Relaxed structures: AlGaN2

Films of AlGaN2 with (100) faces were cut to different thicknesses. Each has the bulk's composition, and bare surfaces. Indices refer to the conventional cell of the ordered crystal (Pca21). On the hexagonal axes of the simpler crystal in which Al and Ga aren't told apart, (100) is of the type {10-10}. The in-plane lattice was held at the bulk's, and all atoms relaxed.

AlGaN2 (Pca21), relaxed in PBE (VASP):
{"group": "Pca2_1", "cell": {"a": 5.492, "b": 6.344, "c": 5.137}, "sites": [["Al", "4a", 0.0851, 0.8786, 0.5022], ["Ga", "4a", 0.0815, 0.3715, 0.5012], ["N", "4a", 0.0775, 0.3682, 0.1173], ["N", "4a", 0.0892, 0.8827, 0.1293]]}

The (100) surface of AlGaN2 (Pca21), 5.5 Å film, relaxed in PBE (VASP):
16
Lattice="6.344 0 0 0 5.1372 0 0 0 16.7259" pbc="T T F"
N 1.535 1.92 6.557
N 4.813 1.856 6.578
Ga 1.574 0.111 6.838
Al 4.769 0.103 6.879
Ga 3.183 2.552 7.161
Al 6.336 2.544 7.309
N 3.196 4.461 7.337
N 6.313 4.433 7.465
N 6.313 1.864 9.261
N 3.196 1.892 9.389
Al 6.336 5.113 9.416
Ga 3.183 5.121 9.564
Al 4.769 2.672 9.847
Ga 1.574 2.679 9.888
N 4.813 4.424 10.148
N 1.535 4.489 10.169

The (100) surface of AlGaN2 (Pca21), 8.2 Å film, relaxed in PBE (VASP):
24
Lattice="6.344 0 0 0 5.1372 0 0 0 19.4732" pbc="T T F"
N 1.539 1.942 6.58
N 4.807 1.873 6.563
Ga 1.565 0.132 6.809
Al 4.772 0.116 6.816
Ga 3.191 2.521 7.307
Al 6.324 2.526 7.372
N 3.202 4.48 7.382
N 6.303 4.439 7.472
N 3.211 1.947 9.307
N 6.299 1.892 9.255
Al 6.329 5.119 9.33
Ga 3.187 5.123 9.353
Al 4.773 2.55 10.143
Ga 1.571 2.554 10.121
N 1.547 4.515 10.166
N 4.803 4.461 10.218
N 4.799 1.87 12.001
N 1.556 1.912 12.091
Al 4.778 5.094 12.101
Ga 1.567 5.089 12.167
Ga 3.193 2.7 12.664
Al 6.33 2.685 12.658
N 6.295 4.441 12.91
N 3.219 4.511 12.893

The (100) surface of AlGaN2 (Pca21), 11.0 Å film, relaxed in PBE (VASP):
32
Lattice="6.344 0 0 0 5.1372 0 0 0 22.2204" pbc="T T F"
N 1.541 1.948 6.582
N 4.807 1.877 6.56
Ga 1.566 0.137 6.803
Al 4.773 0.12 6.806
Ga 3.193 2.519 7.323
Al 6.323 2.524 7.381
N 3.204 4.485 7.388
N 6.303 4.442 7.471
Ga 3.193 0 9.336
N 6.298 1.899 9.254
N 3.215 1.957 9.309
Al 6.326 5.131 9.314
Ga 1.569 2.541 10.16
Al 4.777 2.54 10.182
N 1.546 4.518 10.162
N 4.806 4.461 10.226
N 4.806 1.892 11.995
Al 4.777 5.109 12.038
N 1.546 1.949 12.059
Ga 1.569 5.11 12.061
Ga 3.193 2.568 12.885
Al 6.326 2.562 12.906
N 3.215 4.525 12.911
N 6.298 4.468 12.967
N 6.303 1.873 14.749
N 3.204 1.916 14.832
Al 6.323 5.093 14.839
Ga 3.193 5.088 14.898
Ga 1.566 2.706 15.417
Al 4.773 2.689 15.414
N 1.541 4.517 15.639
N 4.807 4.446 15.66

The (100) surface of AlGaN2 (Pca21), 13.7 Å film, relaxed in PBE (VASP):
40
Lattice="6.344 0 0 0 5.1372 0 0 0 24.9677" pbc="T T F"
N 4.806 1.879 6.56
N 1.541 1.951 6.58
Ga 1.566 0.14 6.802
Al 4.773 0.122 6.806
Ga 3.193 2.521 7.326
Al 6.323 2.526 7.382
N 3.203 4.487 7.39
N 6.303 4.444 7.471
Ga 3.192 0.003 9.334
N 6.298 1.902 9.253
N 3.214 1.96 9.311
Al 6.325 5.134 9.312
Ga 1.567 2.54 10.169
Al 4.778 2.539 10.189
N 1.544 4.52 10.165
N 4.806 4.462 10.226
N 4.807 1.897 11.994
Ga 1.564 5.123 12.048
Al 4.78 5.119 12.026
N 1.543 1.956 12.061
Ga 3.194 2.555 12.92
Al 6.322 2.551 12.942
N 3.215 4.525 12.907
N 6.295 4.465 12.973
N 6.296 1.894 14.742
N 3.214 1.951 14.803
Ga 3.191 5.109 14.799
Al 6.324 5.108 14.779
Ga 1.566 2.572 15.634
Al 4.777 2.565 15.656
N 1.544 4.528 15.657
N 4.804 4.47 15.715
N 4.799 1.875 17.496
N 1.555 1.918 17.577
Ga 1.565 5.089 17.642
Al 4.779 5.094 17.586
Ga 3.192 2.709 18.166
Al 6.329 2.691 18.162
N 6.296 4.448 18.408
N 3.217 4.52 18.387
